Relaxed structures: Ga2SiSe

In Ga2SiSe, one Se atom in 16 was replaced by S or As. All runs used one cell of 64 atoms, in which the atoms and the lattice relaxed.

S substituting for Se in Ga2SiSe (I-42d), 1 in 16, relaxed in r2SCAN:
{"group": "P-4", "cell": {"a": 11.341, "c": 11.468}, "sites": [["Ga", "4h", 0.1115, 0.875, 0.8749], ["Ga", "4h", 0.1117, 0.3751, 0.8753], ["Ga", "4h", 0.1254, 0.638, 0.6254], ["Ga", "4h", 0.1259, 0.1393, 0.625], ["Ga", "4h", 0.126, 0.6118, 0.1261], ["Ga", "4h", 0.1382, 0.3748, 0.3749], ["Ga", "4h", 0.3654, 0.6205, 0.3793], ["Ga", "4h", 0.3753, 0.388, 0.1252], ["S", "1d", 0.5, 0.5, 0.5], ["Se", "1b", 0, 0, 0.5], ["Se", "2g", 0, 0.5, 0.5], ["Se", "4h", 0.0001, 0.7501, 0.2502], ["Se", "4h", 0.25, 0.75, 0.9999], ["Se", "4h", 0.2509, 0.4996, 0.7491], ["Si", "1a", 0, 0, 0], ["Si", "1c", 0.5, 0.5, 0], ["Si", "2g", 0, 0.5, 0.0012], ["Si", "4h", 0.0001, 0.2503, 0.7499], ["Si", "4h", 0.2513, 0.7485, 0.5002], ["Si", "4h", 0.2514, 0.4997, 0.2512]]}

S substituting for Se in Ga2SiSe (I-42d), 1 in 16, relaxed in PBEsol:
{"group": "P-4", "cell": {"a": 11.309, "c": 11.436}, "sites": [["Ga", "4h", 0.1122, 0.875, 0.8749], ["Ga", "4h", 0.1125, 0.3751, 0.8752], ["Ga", "4h", 0.1254, 0.6373, 0.6254], ["Ga", "4h", 0.1259, 0.1386, 0.6249], ["Ga", "4h", 0.126, 0.6125, 0.1262], ["Ga", "4h", 0.1375, 0.3748, 0.3749], ["Ga", "4h", 0.3663, 0.6203, 0.3794], ["Ga", "4h", 0.3753, 0.3872, 0.1251], ["S", "1d", 0.5, 0.5, 0.5], ["Se", "1b", 0, 0, 0.5], ["Se", "2g", 0, 0.5, 0.5], ["Se", "4h", 0.0002, 0.7501, 0.2502], ["Se", "4h", 0.25, 0.75, 0.9999], ["Se", "4h", 0.251, 0.4995, 0.7491], ["Si", "1a", 0, 0, 0], ["Si", "1c", 0.5, 0.5, 0], ["Si", "2g", 0, 0.5, 0.0012], ["Si", "4h", 0.0001, 0.2503, 0.7499], ["Si", "4h", 0.2513, 0.7484, 0.5002], ["Si", "4h", 0.2514, 0.4997, 0.2512]]}

As substituting for Se in Ga2SiSe (I-42d), 1 in 16, relaxed in r2SCAN:
{"group": "P-4", "cell": {"a": 11.337, "c": 11.498}, "sites": [["As", "1d", 0.5, 0.5, 0.5], ["Ga", "4h", 0.1118, 0.8746, 0.8749], ["Ga", "4h", 0.1124, 0.3759, 0.8746], ["Ga", "4h", 0.1245, 0.6117, 0.1249], ["Ga", "4h", 0.125, 0.1385, 0.6251], ["Ga", "4h", 0.1261, 0.6381, 0.625], ["Ga", "4h", 0.1394, 0.3748, 0.3757], ["Ga", "4h", 0.3668, 0.6197, 0.3797], ["Ga", "4h", 0.3744, 0.3892, 0.1263], ["Se", "1b", 0, 0, 0.5], ["Se", "2g", 0, 0.5, 0.5005], ["Se", "4h", 0.0003, 0.2496, 0.2501], ["Se", "4h", 0.25, 0.2502, 0], ["Se", "4h", 0.2506, 0.4997, 0.75], ["Si", "1a", 0, 0, 0], ["Si", "1c", 0.5, 0.5, 0], ["Si", "2g", 0, 0.5, 0.9997], ["Si", "4h", 0.0001, 0.2507, 0.7499], ["Si", "4h", 0.2497, 0.5022, 0.2513], ["Si", "4h", 0.2504, 0.7488, 0.4984]]}

As substituting for Se in Ga2SiSe (I-42d), 1 in 16, relaxed in PBEsol:
{"group": "P-4", "cell": {"a": 11.307, "c": 11.46}, "sites": [["As", "1d", 0.5, 0.5, 0.5], ["Ga", "4h", 0.1125, 0.8745, 0.8749], ["Ga", "4h", 0.1132, 0.3758, 0.8746], ["Ga", "4h", 0.1244, 0.6124, 0.1248], ["Ga", "4h", 0.1249, 0.1377, 0.6251], ["Ga", "4h", 0.1261, 0.6374, 0.6248], ["Ga", "4h", 0.1388, 0.3748, 0.3758], ["Ga", "4h", 0.3676, 0.6203, 0.3794], ["Ga", "4h", 0.3742, 0.3887, 0.1264], ["Se", "1b", 0, 0, 0.5], ["Se", "2g", 0, 0.5, 0.5004], ["Se", "4h", 0.0004, 0.2497, 0.2501], ["Se", "4h", 0.25, 0.2502, 0], ["Se", "4h", 0.2508, 0.4997, 0.7499], ["Si", "1a", 0, 0, 0], ["Si", "1c", 0.5, 0.5, 0], ["Si", "2g", 0, 0.5, 0.9995], ["Si", "4h", 0, 0.7493, 0.7499], ["Si", "4h", 0.2496, 0.5025, 0.2515], ["Si", "4h", 0.2504, 0.7488, 0.4982]]}
